Relaxed structures: InGa3Te4

A uniaxial stress strained InGa3Te4 along [1-100]. Positive strain is tensile. The atoms and the rest of the lattice relaxed, so that the only stress is the imposed one.

InGa3Te4 (P3m1), relaxed in PBE+D3(BJ) (VASP):
{"group": "P3m1", "cell": {"a": 4.139, "c": 33.516}, "sites": [["Ga", "1a", 0, 0, 0.0336], ["Ga", "1a", 0, 0, 0.545], ["Ga", "1a", 0, 0, 0.9607], ["Ga", "1c", "2/3", "1/3", 0.2048], ["Ga", "1c", "2/3", "1/3", 0.7165], ["Ga", "1c", "2/3", "1/3", 0.7894], ["In", "1a", 0, 0, 0.467], ["In", "1c", "2/3", "1/3", 0.2828], ["Te", "1b", "1/3", "2/3", 0.1671], ["Te", "1b", "1/3", "2/3", 0.3276], ["Te", "1b", "1/3", "2/3", 0.6792], ["Te", "1b", "1/3", "2/3", 0.8268], ["Te", "1c", "2/3", "1/3", 0.0709], ["Te", "1c", "2/3", "1/3", 0.4224], ["Te", "1c", "2/3", "1/3", 0.5826], ["Te", "1c", "2/3", "1/3", 0.9235]]}

InGa3Te4 (P3m1), relaxed in PBE+D3 (GPAW):
{"group": "P3m1", "cell": {"a": 4.175, "c": 34.163}, "sites": [["Ga", "1a", 0, 0, 0.0332], ["Ga", "1a", 0, 0, 0.5439], ["Ga", "1a", 0, 0, 0.9614], ["Ga", "1c", "2/3", "1/3", 0.206], ["Ga", "1c", "2/3", "1/3", 0.717], ["Ga", "1c", "2/3", "1/3", 0.7887], ["In", "1a", 0, 0, 0.4675], ["In", "1c", "2/3", "1/3", 0.2824], ["Te", "1b", "1/3", "2/3", 0.1696], ["Te", "1b", "1/3", "2/3", 0.3252], ["Te", "1b", "1/3", "2/3", 0.6809], ["Te", "1b", "1/3", "2/3", 0.8247], ["Te", "1c", "2/3", "1/3", 0.0692], ["Te", "1c", "2/3", "1/3", 0.4247], ["Te", "1c", "2/3", "1/3", 0.5802], ["Te", "1c", "2/3", "1/3", 0.9254]]}

InGa3Te4 (P3m1), +0.5% uniaxial strain along [1-100], relaxed in PBE+D3(BJ) (VASP):
{"group": "Cm", "cell": {"a": 7.204, "b": 4.133, "c": 33.453, "beta": 90.0}, "sites": [["Ga", "2a", 0.0011, 0, 0.5451], ["Ga", "2a", 0.0012, 0, 0.9606], ["Ga", "2a", 0.0012, 0, 0.0337], ["Ga", "2a", 0.3328, 0, 0.2047], ["Ga", "2a", 0.3329, 0, 0.7895], ["Ga", "2a", 0.3329, 0, 0.7165], ["In", "2a", 0.001, 0, 0.4669], ["In", "2a", 0.3331, 0, 0.2829], ["Te", "2a", 0.1654, 0.5, 0.3276], ["Te", "2a", 0.1655, 0.5, 0.1671], ["Te", "2a", 0.1655, 0.5, 0.8268], ["Te", "2a", 0.1656, 0.5, 0.6791], ["Te", "2a", 0.3334, 0, 0.4224], ["Te", "2a", 0.3338, 0, 0.5826], ["Te", "2a", 0.3339, 0, 0.9234], ["Te", "2a", 0.3339, 0, 0.0709]]}

InGa3Te4 (P3m1), +1% uniaxial strain along [1-100], relaxed in PBE+D3(BJ) (VASP) (doubtful):
{"group": "Cm", "cell": {"a": 7.24, "b": 4.13, "c": 33.443, "beta": 90.0}, "sites": [["Ga", "2a", 0.0019, 0, 0.5451], ["Ga", "2a", 0.0021, 0, 0.9606], ["Ga", "2a", 0.0021, 0, 0.0337], ["Ga", "2a", 0.3325, 0, 0.2047], ["Ga", "2a", 0.3327, 0, 0.7895], ["Ga", "2a", 0.3327, 0, 0.7164], ["In", "2a", 0.0019, 0, 0.4669], ["In", "2a", 0.3329, 0, 0.2829], ["Te", "2a", 0.1645, 0.5, 0.3275], ["Te", "2a", 0.1646, 0.5, 0.1672], ["Te", "2a", 0.1647, 0.5, 0.8268], ["Te", "2a", 0.1647, 0.5, 0.6792], ["Te", "2a", 0.3335, 0, 0.4225], ["Te", "2a", 0.3341, 0, 0.5825], ["Te", "2a", 0.3342, 0, 0.9235], ["Te", "2a", 0.3342, 0, 0.0708]]}

InGa3Te4 (P3m1), +1.5% uniaxial strain along [1-100], relaxed in PBE+D3(BJ) (VASP):
{"group": "Cm", "cell": {"a": 7.276, "b": 4.124, "c": 33.379, "beta": 90.0}, "sites": [["Ga", "2a", 0.0037, 0, 0.5452], ["Ga", "2a", 0.0045, 0, 0.9605], ["Ga", "2a", 0.0045, 0, 0.0338], ["Ga", "2a", 0.3309, 0, 0.2046], ["Ga", "2a", 0.3311, 0, 0.7164], ["Ga", "2a", 0.3311, 0, 0.7896], ["In", "2a", 0.0037, 0, 0.4668], ["In", "2a", 0.3317, 0, 0.283], ["Te", "2a", 0.1624, 0.5, 0.3275], ["Te", "2a", 0.1625, 0.5, 0.1671], ["Te", "2a", 0.1626, 0.5, 0.6792], ["Te", "2a", 0.1627, 0.5, 0.8268], ["Te", "2a", 0.3345, 0, 0.4225], ["Te", "2a", 0.3353, 0, 0.5826], ["Te", "2a", 0.336, 0, 0.9235], ["Te", "2a", 0.336, 0, 0.0708]]}

InGa3Te4 (P3m1), +1.5% uniaxial strain along [1-100], relaxed in PBE+D3 (GPAW):
{"group": "Cm", "cell": {"a": 7.34, "b": 4.161, "c": 34.0, "beta": 90.01}, "sites": [["Ga", "2a", 0.0028, 0, 0.9665], ["Ga", "2a", 0.0028, 0, 0.0387], ["Ga", "2a", 0.0051, 0, 0.4561], ["Ga", "2a", 0.3305, 0, 0.794], ["Ga", "2a", 0.3312, 0, 0.2112], ["Ga", "2a", 0.3314, 0, 0.2834], ["In", "2a", 0.0059, 0, 0.5329], ["In", "2a", 0.3314, 0, 0.7173], ["Te", "2a", 0.1622, 0.5, 0.6746], ["Te", "2a", 0.1622, 0.5, 0.8302], ["Te", "2a", 0.1627, 0.5, 0.1754], ["Te", "2a", 0.163, 0.5, 0.3192], ["Te", "2a", 0.3343, 0, 0.9307], ["Te", "2a", 0.3344, 0, 0.0745], ["Te", "2a", 0.3367, 0, 0.5755], ["Te", "2a", 0.3367, 0, 0.4199]]}

InGa3Te4 (P3m1), +1.5% uniaxial strain along [1-100], other dimensions held, relaxed in PBE+D3(BJ) (VASP):
{"group": "Cm", "cell": {"a": 7.276, "b": 4.139, "c": 33.516, "beta": 90.0}, "sites": [["Ga", "2a", 0.0022, 0, 0.455], ["Ga", "2a", 0.0023, 0, 0.0393], ["Ga", "2a", 0.0023, 0, 0.9663], ["Ga", "2a", 0.3325, 0, 0.7952], ["Ga", "2a", 0.3326, 0, 0.2105], ["Ga", "2a", 0.3327, 0, 0.2836], ["In", "2a", 0.0021, 0, 0.5331], ["In", "2a", 0.333, 0, 0.717], ["Te", "2a", 0.1641, 0.5, 0.6728], ["Te", "2a", 0.1644, 0.5, 0.8325], ["Te", "2a", 0.1645, 0.5, 0.1735], ["Te", "2a", 0.1645, 0.5, 0.3205], ["Te", "2a", 0.3334, 0, 0.5772], ["Te", "2a", 0.3342, 0, 0.4178], ["Te", "2a", 0.3342, 0, 0.0762], ["Te", "2a", 0.3342, 0, 0.9294]]}
